Relaxed structures: SiGe

The crystal structure of SiGe was changed from I-4m2 to zinc blende, wurtzite or NiAs type. The composition was held, and the atoms and the lattice relaxed within each structure's symmetry.

SiGe (I-4m2), unstable to distortion according to a learned potential, relaxed in SCAN (GPAW):
{"group": "I-4m2", "cell": {"a": 4.962, "c": 2.718}, "sites": [["Ge", "2a", 0, 0, 0], ["Si", "2c", 0, 0.5, 0.25]]}

SiGe (P63/mmc), unstable to distortion according to a learned potential, relaxed in SCAN (GPAW):
{"group": "P6_3/mmc", "cell": {"a": 3.77, "c": 5.776}, "sites": [["Ge", "2c", "1/3", "2/3", 0.25], ["Si", "2a", 0, 0, 0]]}
